Computed properties of La2Co (R-3m)

This crystal was derived from La2Rh (R-3m) by replacing Rh by Co.

Structure relaxed by PBEsol in the program Quantum ESPRESSO. Relaxed separately: r2SCAN (GPAW).

Computing times, on virtual CPUs of a shared Intel Xeon server
Method | k-points | One run
PBEsol (Quantum ESPRESSO) | 11×11×11 | 2.5 min on 6 CPUs
r2SCAN (GPAW) | 11×11×11 | not given
RPA@r2SCAN (VASP) | n/a | not given
PBEsol+DMFT (w2dynamics) | 10×10×10 | not given
One run is the wall time to compute the 3-atom cell from scratch, at fixed geometry with those k-points, plus any analysis of its bands, orbitals and charges, which differs between methods. The RPA's time for a cell covers about twenty starts of its program, on the primitive cell and several k-meshes, which count as one run. DMFT's k-points and times are for primitive cells, which can have fewer atoms, and one run covers its bands and all the iterations of its loop.

The properties listed below are for a state with no moment on Co. The Fermi velocity is from interpolated bands, which at times puts it 10 to 20% too low. The density of states is a broadened average over interpolated bands, and can be 20% or more from the value at the Fermi level itself.

{"space_group": "R-3m (No. 166, hexagonal axes)", "abc_angstrom": [4.052, 4.052, 17.452], "angles": [90, 90, 120], "sites": [["Co", "3a", 0, 0, 0], ["La", "6c", 0, 0, 0.2521]]}

Method | Formation energy (eV/atom) | Volume per atom (Å³) | Density of states at E_F (states/eV per atom) | Mean Fermi velocity (10⁵ m/s)
PBEsol | −0.040 | 27.57 | 1.00 | 3.8
r2SCAN | 0.027 | 29.56 | 1.00 | 3.8

It has no band gap in PBEsol. The machine-learned potential SevenNet-l3i5 has no result, as it relaxes the parent to another structure. Dynamical mean-field theory (PBEsol+DMFT in w2dynamics; U = 7.3 eV and J = 0.88 eV on Co d; no 4f states) describes the paramagnet at 600 K. Such results depend on U and J. The paramagnet is a Fermi liquid. It has a mass enhancement of 1.0 and no large unscreened d moment.

The RPA's numerical error is about 5 meV per atom in a crystal with a clear gap and 15 in one without, or at times three times that, so it doesn't resolve smaller differences. Its formation energies count from magnetic elements whose own energies can be 0.1 to 0.2 eV per atom off. In RPA@r2SCAN (VASP), at the PBEsol geometry and so with some strain energy, this crystal's formation energy from the elements is 0.124 eV/atom.